Relaxed structures: IrCo2Ni

In IrCo2Ni, one Co atom in 16 was replaced by Al or Rh. All runs used one cell of 32 atoms, in which the atoms and the lattice relaxed.

IrCo2Ni (P4/mmm), spin-polarized, relaxed in r2SCAN:
{"group": "P4/mmm", "cell": {"a": 3.593, "c": 3.672}, "sites": [["Co", "2e", 0, 0.5, 0.5], ["Ir", "1c", 0.5, 0.5, 0], ["Ni", "1a", 0, 0, 0]]}

Al substituting for Co in IrCo2Ni (P4/mmm), 1 in 16, spin-polarized, relaxed in r2SCAN:
{"group": "Immm", "cell": {"a": 7.196, "b": 7.239, "c": 14.622}, "sites": [["Al", "2a", 0, 0, 0], ["Co", "2b", 0, 0.5, 0.5], ["Co", "2c", 0, 0, 0.5], ["Co", "2d", 0, 0.5, 0], ["Co", "4i", 0, 0, 0.2487], ["Co", "4j", 0, 0.5, 0.2488], ["Co", "8k", 0.25, 0.25, 0.25], ["Co", "8n", 0.2443, 0.2436, 0.5], ["Ir", "8l", 0, 0.25, 0.374], ["Ir", "8l", 0, 0.2524, 0.1248], ["Ni", "8m", 0.248, 0, 0.3739], ["Ni", "8m", 0.2485, 0.5, 0.3745]]}

Al substituting for Co in IrCo2Ni (P4/mmm), 1 in 16, spin-polarized, relaxed in PBEsol:
{"group": "Immm", "cell": {"a": 7.162, "b": 7.185, "c": 14.304}, "sites": [["Al", "2a", 0, 0, 0], ["Co", "2b", 0, 0.5, 0.5], ["Co", "2c", 0, 0, 0.5], ["Co", "2d", 0, 0.5, 0], ["Co", "4i", 0, 0, 0.2488], ["Co", "4j", 0, 0.5, 0.2501], ["Co", "8k", 0.25, 0.25, 0.25], ["Co", "8n", 0.2458, 0.2444, 0.5], ["Ir", "8l", 0, 0.2499, 0.3746], ["Ir", "8l", 0, 0.2527, 0.1256], ["Ni", "8m", 0.2478, 0.5, 0.3738], ["Ni", "8m", 0.2487, 0, 0.3745]]}

Rh substituting for Co in IrCo2Ni (P4/mmm), 1 in 16, spin-polarized, relaxed in r2SCAN:
{"group": "Immm", "cell": {"a": 7.172, "b": 7.232, "c": 14.74}, "sites": [["Co", "2b", 0, 0.5, 0.5], ["Co", "2c", 0, 0, 0.5], ["Co", "2d", 0, 0.5, 0], ["Co", "4i", 0, 0, 0.2501], ["Co", "4j", 0, 0.5, 0.2517], ["Co", "8k", 0.25, 0.25, 0.25], ["Co", "8n", 0.248, 0.2464, 0.5], ["Ir", "8l", 0, 0.25, 0.375], ["Ir", "8l", 0, 0.2557, 0.1274], ["Ni", "8m", 0.2487, 0, 0.374], ["Ni", "8m", 0.2492, 0, 0.1255], ["Rh", "2a", 0, 0, 0]]}

Rh substituting for Co in IrCo2Ni (P4/mmm), 1 in 16, spin-polarized, relaxed in PBEsol:
{"group": "Immm", "cell": {"a": 7.145, "b": 7.188, "c": 14.344}, "sites": [["Co", "2b", 0, 0.5, 0.5], ["Co", "2c", 0, 0, 0.5], ["Co", "2d", 0, 0.5, 0], ["Co", "4i", 0, 0, 0.2499], ["Co", "4j", 0, 0.5, 0.2518], ["Co", "8k", 0.25, 0.25, 0.25], ["Co", "8n", 0.2484, 0.2461, 0.5], ["Ir", "8l", 0, 0.2491, 0.3752], ["Ir", "8l", 0, 0.2546, 0.1276], ["Ni", "8m", 0.249, 0.5, 0.3739], ["Ni", "8m", 0.2497, 0, 0.3745], ["Rh", "2a", 0, 0, 0]]}
